Relaxed structures: Zr3PdPt2Zn3In3

Hydrostatic pressure was applied to Zr3PdPt2Zn3In3. The atoms and the lattice relaxed at each pressure.

Zr3PdPt2Zn3In3 (Imm2), relaxed in vdW-DF2 (VASP):
{"group": "Imm2", "cell": {"a": 4.859, "b": 14.587, "c": 6.754}, "sites": [["In", "2a", 0, 0, 0.4949], ["In", "4d", 0, 0.3373, 0.5036], ["Pd", "2b", 0, 0.5, 0.7559], ["Pt", "4d", 0, 0.1665, 0.7473], ["Zn", "2b", 0, 0.5, 0.2368], ["Zn", "4d", 0, 0.1624, 0.2554], ["Zr", "2a", 0, 0, 0.99], ["Zr", "4d", 0, 0.3275, 0.0049]]}

Zr3PdPt2Zn3In3 (Imm2), relaxed in r2SCAN+SOC (our DFT code):
{"group": "Imm2", "cell": {"a": 4.666, "b": 14.003, "c": 6.554}, "sites": [["In", "2a", 0, 0, 0.4974], ["In", "4d", 0, 0.3359, 0.5019], ["Pd", "2b", 0, 0.5, 0.7566], ["Pt", "4d", 0, 0.1664, 0.7467], ["Zn", "2b", 0, 0.5, 0.2407], ["Zn", "4d", 0, 0.1628, 0.2542], ["Zr", "2a", 0, 0, 0.9941], ["Zr", "4d", 0, 0.3294, 0.0028]]}

Zr3PdPt2Zn3In3 (Imm2), at 5 GPa, relaxed in r2SCAN (our DFT code):
{"group": "Imm2", "cell": {"a": 4.611, "b": 13.837, "c": 6.493}, "sites": [["In", "2a", 0, 0, 0.4974], ["In", "4d", 0, 0.3358, 0.5018], ["Pd", "2b", 0, 0.5, 0.7553], ["Pt", "4d", 0, 0.1669, 0.7473], ["Zn", "2b", 0, 0.5, 0.243], ["Zn", "4d", 0, 0.1639, 0.2532], ["Zr", "2a", 0, 0, 0.9957], ["Zr", "4d", 0, 0.3306, 0.0021]]}

Zr3PdPt2Zn3In3 (Imm2), at 5 GPa, relaxed in PBEsol (our DFT code):
{"group": "Imm2", "cell": {"a": 4.581, "b": 13.745, "c": 6.451}, "sites": [["In", "2a", 0, 0, 0.4971], ["In", "4d", 0, 0.3357, 0.5019], ["Pd", "2b", 0, 0.5, 0.7546], ["Pt", "4d", 0, 0.1668, 0.7476], ["Zn", "2b", 0, 0.5, 0.2435], ["Zn", "4d", 0, 0.1644, 0.2529], ["Zr", "2a", 0, 0, 0.9963], ["Zr", "4d", 0, 0.3309, 0.0018]]}

Zr3PdPt2Zn3In3 (Imm2), at 5 GPa, relaxed in vdW-DF2 (VASP):
{"group": "Imm2", "cell": {"a": 4.775, "b": 14.327, "c": 6.667}, "sites": [["In", "2a", 0, 0, 0.4956], ["In", "4d", 0, 0.3366, 0.503], ["Pd", "2b", 0, 0.5, 0.7552], ["Pt", "4d", 0, 0.1667, 0.7475], ["Zn", "2b", 0, 0.5, 0.2404], ["Zn", "4d", 0, 0.1635, 0.2539], ["Zr", "2a", 0, 0, 0.9932], ["Zr", "4d", 0, 0.3293, 0.0034]]}

Zr3PdPt2Zn3In3 (Imm2), at 5 GPa, relaxed in HSE06 (our DFT code):
{"group": "Imm2", "cell": {"a": 4.621, "b": 13.866, "c": 6.477}, "sites": [["In", "2a", 0, 0, 0.4976], ["In", "4d", 0, 0.3352, 0.5017], ["Pd", "2b", 0, 0.5, 0.7536], ["Pt", "4d", 0, 0.1669, 0.748], ["Zn", "2b", 0, 0.5, 0.2445], ["Zn", "4d", 0, 0.1644, 0.2526], ["Zr", "2a", 0, 0, 0.996], ["Zr", "4d", 0, 0.3313, 0.0019]]}

Zr3PdPt2Zn3In3 (Imm2), at 10 GPa, relaxed in r2SCAN (our DFT code):
{"group": "Imm2", "cell": {"a": 4.563, "b": 13.691, "c": 6.439}, "sites": [["In", "2a", 0, 0, 0.5027], ["In", "4d", 0, 0.3357, 0.4983], ["Pd", "2b", 0, 0.5, 0.2455], ["Pt", "4d", 0, 0.1671, 0.2523], ["Zn", "2b", 0, 0.5, 0.7557], ["Zn", "4d", 0, 0.1645, 0.7474], ["Zr", "2a", 0, 0, 0.0033], ["Zr", "4d", 0, 0.3312, 0.9984]]}

Zr3PdPt2Zn3In3 (Imm2), at 10 GPa, relaxed in PBEsol (our DFT code):
{"group": "Imm2", "cell": {"a": 4.535, "b": 13.605, "c": 6.396}, "sites": [["In", "2a", 0, 0, 0.5029], ["In", "4d", 0, 0.3356, 0.4982], ["Pd", "2b", 0, 0.5, 0.246], ["Pt", "4d", 0, 0.167, 0.2521], ["Zn", "2b", 0, 0.5, 0.7554], ["Zn", "4d", 0, 0.165, 0.7476], ["Zr", "2a", 0, 0, 0.0028], ["Zr", "4d", 0, 0.3315, 0.9986]]}

Zr3PdPt2Zn3In3 (Imm2), at 10 GPa, relaxed in vdW-DF2 (VASP):
{"group": "Imm2", "cell": {"a": 4.71, "b": 14.13, "c": 6.593}, "sites": [["In", "2a", 0, 0, 0.4959], ["In", "4d", 0, 0.3363, 0.5026], ["Pd", "2b", 0, 0.5, 0.7544], ["Pt", "4d", 0, 0.1668, 0.7478], ["Zn", "2b", 0, 0.5, 0.2426], ["Zn", "4d", 0, 0.1643, 0.2531], ["Zr", "2a", 0, 0, 0.9951], ["Zr", "4d", 0, 0.3304, 0.0024]]}

Zr3PdPt2Zn3In3 (Imm2), at 10 GPa, relaxed in HSE06 (our DFT code):
{"group": "Imm2", "cell": {"a": 4.572, "b": 13.718, "c": 6.421}, "sites": [["In", "2a", 0, 0, 0.4976], ["In", "4d", 0, 0.3352, 0.5016], ["Pd", "2b", 0, 0.5, 0.7529], ["Pt", "4d", 0, 0.1672, 0.7483], ["Zn", "2b", 0, 0.5, 0.2456], ["Zn", "4d", 0, 0.1649, 0.2521], ["Zr", "2a", 0, 0, 0.9969], ["Zr", "4d", 0, 0.3319, 0.0014]]}

Zr3PdPt2Zn3In3 (Imm2), at 20 GPa, relaxed in r2SCAN (our DFT code):
{"group": "Imm2", "cell": {"a": 4.483, "b": 13.449, "c": 6.348}, "sites": [["In", "2a", 0, 0, 0.5028], ["In", "4d", 0, 0.3355, 0.4983], ["Pd", "2b", 0, 0.5, 0.2467], ["Pt", "4d", 0, 0.1672, 0.2518], ["Zn", "2b", 0, 0.5, 0.754], ["Zn", "4d", 0, 0.1654, 0.7482], ["Zr", "2a", 0, 0, 0.0019], ["Zr", "4d", 0, 0.3322, 0.9991]]}

Zr3PdPt2Zn3In3 (Imm2), at 20 GPa, relaxed in PBEsol (our DFT code):
{"group": "Imm2", "cell": {"a": 4.458, "b": 13.373, "c": 6.304}, "sites": [["In", "2a", 0, 0, 0.497], ["In", "4d", 0, 0.3355, 0.5018], ["Pd", "2b", 0, 0.5, 0.7531], ["Pt", "4d", 0, 0.1671, 0.7484], ["Zn", "2b", 0, 0.5, 0.2462], ["Zn", "4d", 0, 0.1657, 0.2517], ["Zr", "2a", 0, 0, 0.9985], ["Zr", "4d", 0, 0.3323, 0.0008]]}

Zr3PdPt2Zn3In3 (Imm2), at 20 GPa, relaxed in vdW-DF2 (VASP):
{"group": "Imm2", "cell": {"a": 4.607, "b": 13.823, "c": 6.478}, "sites": [["In", "2a", 0, 0, 0.5038], ["In", "4d", 0, 0.3359, 0.4977], ["Pd", "2b", 0, 0.5, 0.2465], ["Pt", "4d", 0, 0.167, 0.2518], ["Zn", "2b", 0, 0.5, 0.7552], ["Zn", "4d", 0, 0.1652, 0.7478], ["Zr", "2a", 0, 0, 0.0028], ["Zr", "4d", 0, 0.3316, 0.9986]]}

Zr3PdPt2Zn3In3 (Imm2), at 20 GPa, relaxed in r2SCAN+SOC (our DFT code):
{"group": "Imm2", "cell": {"a": 4.482, "b": 13.449, "c": 6.343}, "sites": [["In", "2a", 0, 0, 0.4974], ["In", "4d", 0, 0.3354, 0.5016], ["Pd", "2b", 0, 0.5, 0.7534], ["Pt", "4d", 0, 0.1673, 0.7483], ["Zn", "2b", 0, 0.5, 0.2459], ["Zn", "4d", 0, 0.1652, 0.2518], ["Zr", "2a", 0, 0, 0.998], ["Zr", "4d", 0, 0.3321, 0.001]]}

Zr3PdPt2Zn3In3 (Imm2), at 20 GPa, relaxed in HSE06 (our DFT code):
{"group": "Imm2", "cell": {"a": 4.489, "b": 13.469, "c": 6.333}, "sites": [["In", "2a", 0, 0, 0.4975], ["In", "4d", 0, 0.3351, 0.5016], ["Pd", "2b", 0, 0.5, 0.7521], ["Pt", "4d", 0, 0.1675, 0.7488], ["Zn", "2b", 0, 0.5, 0.2471], ["Zn", "4d", 0, 0.1658, 0.2514], ["Zr", "2a", 0, 0, 0.9983], ["Zr", "4d", 0, 0.3328, 0.0008]]}
